Computed properties of AlNbC2 (P63mc)

This crystal was derived from GaVC2 (P63mc; itself made from SiC by substitution) by replacing V by Nb, then replacing Ga by Al.

GPAW relaxed the cell in PBEsol, with GPAW's PBE PAW data sets, plane waves to 550 eV, Gaussian smearing of 0.02 eV. A copy was also relaxed with the machine-learned potential PET-OMAD-S and r2SCAN (VASP).

Computing times, on virtual CPUs of a shared server
Method | k-points | One run
PBEsol (GPAW) | 8×8×3 | 2 min on 2 CPUs
r2SCAN (VASP) | 8×8×3 | not given
PET-OMAD-S | n/a | under 1 s on 1 CPU
One run is the wall time to compute the 8-atom cell from scratch, at fixed geometry with those k-points, plus any analysis of its bands, orbitals and charges, which differs between methods.

The formation energy's elemental references include diamond-cubic C.

The crystal is hexagonal (P63mc). Its primitive cell in POSCAR format:
AlNbC2
1.0
3.4417 0 0
-1.7209 2.9806 0
0 0 10.0144
C Nb Al
4 2 2
Direct
0.6667 0.3333 0.7423
0.3333 0.6667 0.2423
0 0 0.4934
0 0 0.9934
0 0 0.693
0 0 0.193
0.6667 0.3333 0.9474
0.3333 0.6667 0.4474

Nb has 4 C at 2.00 to 2.05 Å; Al has 4 C at 2.04 to 2.05 Å.

Property | PBEsol | PET-OMAD-S | r2SCAN
Band gap (eV) | 0.25 | n/a | 0.65
Formation energy (eV/atom) | 0.088 | 0.122 | −0.124
Volume per atom (Å³) | 12.84 | 13.04 | 13.07
Bulk modulus (GPa) | n/a | 152 | n/a
Harmonic-mean electron mass (m_e) | n/a | n/a | 0.343
Highest TO phonon at Γ (cm⁻¹) | 777 | 780 | n/a

At 0 K, PBEsol finds no imaginary vibration at the zone centre. In PBEsol it is unstable against its elements.